Relaxed structures: CaH2

Films of CaH2 with (010) faces were cut to different thicknesses. Each has the bulk's composition, and bare surfaces. The in-plane lattice was held at the bulk's, and all atoms relaxed.

The (010) surface of CaH2 (Pnma), 3.5 Å film, relaxed in r2SCAN (VASP):
12
Lattice="6.7719 0 0 0 5.8952 0 0 0 14.766" pbc="T T F"
H 2.671 0.714 6.21
H 0.715 3.661 6.21
H 5.586 0.297 6.666
H 4.572 3.244 6.666
Ca 0.671 1.508 6.856
Ca 2.715 4.456 6.856
Ca 4.057 1.439 7.91
Ca 6.101 4.387 7.91
H 2.2 2.651 8.1
H 1.186 5.599 8.1
H 6.057 2.234 8.556
H 4.1 5.182 8.556

The (010) surface of CaH2 (Pnma), 5.3 Å film, relaxed in r2SCAN (VASP):
18
Lattice="6.7719 0 0 0 5.8952 0 0 0 16.532" pbc="T T F"
H 2.591 0.75 6.06
H 0.795 3.698 6.06
Ca 0.563 1.508 6.536
Ca 2.823 4.455 6.536
H 5.529 0.213 6.769
H 4.629 3.161 6.769
Ca 4.145 1.454 8.266
H 6.337 2.216 8.266
H 2.156 2.778 8.266
Ca 6.013 4.401 8.266
H 3.821 5.163 8.266
H 1.23 5.726 8.266
H 5.529 0.213 9.763
H 4.629 3.161 9.763
Ca 0.563 1.508 9.996
Ca 2.823 4.455 9.996
H 2.591 0.75 10.472
H 0.795 3.698 10.472

The (010) surface of CaH2 (Pnma), 8.8 Å film, relaxed in r2SCAN (VASP):
30
Lattice="6.7719 0 0 0 5.8952 0 0 0 20.064" pbc="T T F"
H 2.622 0.755 6.088
H 0.764 3.702 6.088
Ca 0.577 1.5 6.561
Ca 2.809 4.447 6.561
H 5.537 0.204 6.74
H 4.621 3.151 6.74
Ca 4.128 1.427 8.192
H 2.154 2.782 8.208
Ca 6.03 4.375 8.192
H 1.232 5.73 8.208
H 6.297 2.151 8.304
H 3.861 5.098 8.304
H 5.608 0.158 10.032
H 2.891 0.883 10.032
Ca 0.751 1.554 10.032
H 4.55 3.106 10.032
H 0.495 3.83 10.032
Ca 2.635 4.502 10.032
H 6.297 2.151 11.76
H 3.861 5.098 11.76
Ca 4.128 1.427 11.872
H 2.154 2.782 11.856
Ca 6.03 4.375 11.872
H 1.232 5.73 11.856
H 5.537 0.204 13.324
H 4.621 3.151 13.324
Ca 0.577 1.5 13.503
Ca 2.809 4.447 13.503
H 2.622 0.755 13.976
H 0.764 3.702 13.976

The (010) surface of CaH2 (Pnma), 8.8 Å film, relaxed in PBEsol (Quantum ESPRESSO):
30
Lattice="6.6772 0 0 0 5.8052 0 0 0 20.064" pbc="T T F"
H 2.606 0.789 6.159
H 0.732 3.692 6.159
Ca 0.542 1.483 6.584
Ca 2.796 4.385 6.584
H 5.414 0.18 6.766
H 4.602 3.083 6.766
Ca 4.051 1.398 8.212
H 2.092 2.755 8.223
Ca 5.965 4.3 8.212
H 1.246 5.657 8.223
H 6.194 2.095 8.324
H 3.822 4.998 8.324
H 5.494 0.139 10.032
H 2.848 0.868 10.032
Ca 0.731 1.518 10.032
H 4.522 3.041 10.032
H 0.49 3.77 10.032
Ca 2.608 4.42 10.032
H 6.194 2.095 11.739
H 3.822 4.998 11.739
H 2.092 2.755 11.841
H 1.246 5.657 11.841
Ca 4.051 1.398 11.852
Ca 5.965 4.3 11.852
H 5.414 0.18 13.298
H 4.602 3.083 13.298
Ca 0.542 1.483 13.48
Ca 2.796 4.385 13.48
H 2.606 0.789 13.905
H 0.732 3.692 13.905
